Relaxed structures: Ge3Si3P4As2

The amount of S in a sheet of Ge3Si3P4As2 was varied, by putting it in place of one As atom (next to 2 Ge and 1 Si) in cells of 36 and 24 atoms. In each cell the atoms and the in-plane lattice relaxed.

S substituting for As (next to 2 Ge and 1 Si) in a sheet of Ge3Si3P4As2, 16.7% S, relaxed in PBEsol (GPAW) (doubtful: the k-mesh, or the interpolation on it, may be too coarse):
36
Lattice="-1.8449 10.7787 0 -9.2906 -7.1374 0 0 0 17.9497" pbc="T T F"
P -2.599 1.434 6.433
P -3.819 8.561 6.433
P -3.188 5.002 6.489
As -5.641 -0.966 7.121
As -6.228 2.629 7.111
As -6.844 6.228 7.111
P -9.131 -3.396 7.319
P -9.741 0.166 7.319
P -10.373 3.772 7.284
Ge -3.239 -0.554 7.521
Ge -3.858 3.044 7.609
Ge -4.471 6.625 7.609
Si -0.808 1.714 7.764
Si -2.037 8.894 7.764
Si -1.419 5.304 7.85
Si -5.597 -2.81 8.637
Si -6.213 0.789 8.637
Si -6.837 4.377 8.612
Ge -7.861 -3.197 9.325
Ge -8.477 0.401 9.325
Ge -9.099 3.99 9.277
Si -3.456 -0.592 9.899
Si -4.04 3.014 10.006
Si -4.652 6.593 10.006
Ge -0.95 1.767 10.163
Ge -2.153 8.797 10.163
Ge -1.532 5.285 10.263
P -4.34 -2.58 10.531
P -4.951 0.99 10.531
P -5.61 4.587 10.517
P -7.996 -5.102 10.744
P -9.238 2.152 10.744
P -8.571 -1.467 10.762
S -1.647 -0.282 11.157
As -2.239 3.298 11.52
As -2.86 6.924 11.52

S substituting for As (next to 2 Ge and 1 Si) in a sheet of Ge3Si3P4As2, 25% S, relaxed in PBEsol (GPAW):
24
Lattice="-10.5045 0.0732 0 1.2446 -7.1785 0 0 0 17.9497" pbc="T T F"
P -1.338 -5.752 6.443
P -1.95 -2.21 6.445
As -4.99 -4.546 7.146
As -5.615 -0.954 7.115
P -8.504 -6.987 7.328
P -9.048 -3.385 7.262
Ge -3.22 -0.555 7.539
Ge -2.611 -4.146 7.616
Si 0.451 -5.447 7.772
Si -0.165 -1.925 7.787
Si -4.972 -6.401 8.644
Si -5.578 -2.784 8.652
Ge -7.237 -6.773 9.328
Ge -7.849 -3.16 9.322
Si -3.428 -0.559 9.92
Si -2.804 -4.169 10.019
Ge 0.292 -5.334 10.172
Ge -0.333 -2.016 10.2
P -3.72 -6.19 10.54
P -4.322 -2.551 10.55
P -7.97 -5.036 10.756
P -8.617 -1.461 10.765
S -1.627 -0.195 11.148
As -1.043 -3.905 11.579
